Relaxed structures: MgY3O

In MgY3O, one Mg atom in 7 was replaced by Ca, Cd or Pb. All runs used one cell of 35 atoms, in which the atoms and the lattice relaxed.

MgY3O (R-3m), relaxed in r2SCAN:
{"group": "R-3m", "cell": {"a": 6.839, "c": 8.373}, "sites": [["Mg", "3a", 0, 0, 0], ["O", "3b", 0, 0, 0.5], ["Y", "9e", 0, 0.5, 0]]}

MgY3O (R-3m), relaxed in PBEsol:
{"group": "R-3m", "cell": {"a": 6.758, "c": 8.273}, "sites": [["Mg", "3a", 0, 0, 0], ["O", "3b", 0, 0, 0.5], ["Y", "9e", 0, 0.5, 0]]}

MgY3O (R-3m), relaxed in HSE06:
{"group": "R-3m", "cell": {"a": 6.833, "c": 8.366}, "sites": [["Mg", "3a", 0, 0, 0], ["O", "3b", 0, 0, 0.5], ["Y", "9e", 0, 0.5, 0]]}

Ca substituting for Mg in MgY3O (R-3m), 1 in 7, relaxed in r2SCAN:
{"group": "R-3", "cell": {"a": 18.199, "c": 8.418}, "sites": [["Ca", "3a", 0, 0, 0], ["Mg", "18f", 0.0479, 0.2379, 0.6682], ["O", "3b", 0, 0, 0.5], ["O", "18f", 0.0482, 0.2408, 0.1685], ["Y", "9e", 0, 0.5, 0], ["Y", "18f", 0.0242, 0.6204, 0.3311], ["Y", "18f", 0.0243, 0.1209, 0.3371], ["Y", "18f", 0.0726, 0.8546, 0.9998]]}

Ca substituting for Mg in MgY3O (R-3m), 1 in 7, relaxed in PBEsol:
{"group": "R-3", "cell": {"a": 17.96, "c": 8.309}, "sites": [["Ca", "3a", 0, 0, 0], ["Mg", "18f", 0.0479, 0.2378, 0.668], ["O", "3b", 0, 0, 0.5], ["O", "18f", 0.0481, 0.2401, 0.1678], ["Y", "9e", 0, 0.5, 0], ["Y", "18f", 0.0242, 0.6203, 0.3313], ["Y", "18f", 0.0242, 0.1206, 0.3364], ["Y", "18f", 0.0726, 0.8549, 0.9998]]}

Ca substituting for Mg in MgY3O (R-3m), 1 in 7, relaxed in HSE06:
{"group": "R-3", "cell": {"a": 18.196, "c": 8.421}, "sites": [["Ca", "3a", 0, 0, 0], ["Mg", "18f", 0.0479, 0.2378, 0.6684], ["O", "3b", 0, 0, 0.5], ["O", "18f", 0.0483, 0.241, 0.1688], ["Y", "9e", 0, 0.5, 0], ["Y", "18f", 0.0241, 0.6204, 0.3308], ["Y", "18f", 0.0243, 0.1211, 0.3373], ["Y", "18f", 0.0726, 0.8546, 0.9998]]}

Cd substituting for Mg in MgY3O (R-3m), 1 in 7, relaxed in r2SCAN:
{"group": "R-3", "cell": {"a": 18.063, "c": 8.359}, "sites": [["Cd", "3a", 0, 0, 0], ["Mg", "18f", 0.0476, 0.2382, 0.6661], ["O", "3b", 0, 0, 0.5], ["O", "18f", 0.0475, 0.2374, 0.1662], ["Y", "9e", 0, 0.5, 0], ["Y", "18f", 0.0237, 0.6186, 0.3342], ["Y", "18f", 0.0237, 0.1186, 0.3326], ["Y", "18f", 0.0711, 0.8578, 0.0001]]}

Cd substituting for Mg in MgY3O (R-3m), 1 in 7, relaxed in PBEsol:
{"group": "R-3", "cell": {"a": 17.852, "c": 8.26}, "sites": [["Cd", "3a", 0, 0, 0], ["Mg", "18f", 0.0476, 0.2382, 0.666], ["O", "3b", 0, 0, 0.5], ["O", "18f", 0.0475, 0.2376, 0.1663], ["Y", "9e", 0, 0.5, 0], ["Y", "18f", 0.0237, 0.6186, 0.3343], ["Y", "18f", 0.0237, 0.1185, 0.3324], ["Y", "18f", 0.071, 0.858, 0.0001]]}

Cd substituting for Mg in MgY3O (R-3m), 1 in 7, relaxed in HSE06:
{"group": "R-3", "cell": {"a": 18.049, "c": 8.353}, "sites": [["Cd", "3a", 0, 0, 0], ["Mg", "18f", 0.0476, 0.2382, 0.6662], ["O", "3b", 0, 0, 0.5], ["O", "18f", 0.0475, 0.2375, 0.1662], ["Y", "9e", 0, 0.5, 0], ["Y", "18f", 0.0237, 0.6186, 0.3342], ["Y", "18f", 0.0237, 0.1187, 0.3328], ["Y", "18f", 0.0711, 0.8578, 0.0001]]}

Pb substituting for Mg in MgY3O (R-3m), 1 in 7, relaxed in r2SCAN:
{"group": "R-3", "cell": {"a": 18.047, "c": 8.352}, "sites": [["Mg", "18f", 0.0475, 0.2379, 0.667], ["O", "3b", 0, 0, 0.5], ["O", "18f", 0.0475, 0.2378, 0.1666], ["Pb", "3a", 0, 0, 0], ["Y", "9e", 0, 0.5, 0], ["Y", "18f", 0.0238, 0.619, 0.3332], ["Y", "18f", 0.0239, 0.119, 0.3338], ["Y", "18f", 0.0716, 0.8571, 0.9997]]}

Pb substituting for Mg in MgY3O (R-3m), 1 in 7, relaxed in PBEsol:
{"group": "R-3", "cell": {"a": 17.856, "c": 8.261}, "sites": [["Mg", "18f", 0.0475, 0.2378, 0.667], ["O", "3b", 0, 0, 0.5], ["O", "18f", 0.0476, 0.2379, 0.1667], ["Pb", "3a", 0, 0, 0], ["Y", "9e", 0, 0.5, 0], ["Y", "18f", 0.0239, 0.6191, 0.3331], ["Y", "18f", 0.024, 0.1189, 0.3332], ["Y", "18f", 0.0715, 0.8573, 0.9996]]}

Pb substituting for Mg in MgY3O (R-3m), 1 in 7, relaxed in HSE06:
{"group": "R-3", "cell": {"a": 18.023, "c": 8.342}, "sites": [["Mg", "18f", 0.0476, 0.2379, 0.6669], ["O", "3b", 0, 0, 0.5], ["O", "18f", 0.0476, 0.238, 0.1668], ["Pb", "3a", 0, 0, 0], ["Y", "9e", 0, 0.5, 0], ["Y", "18f", 0.0238, 0.6189, 0.3335], ["Y", "18f", 0.0239, 0.1189, 0.3337], ["Y", "18f", 0.0715, 0.8572, 0.9999]]}
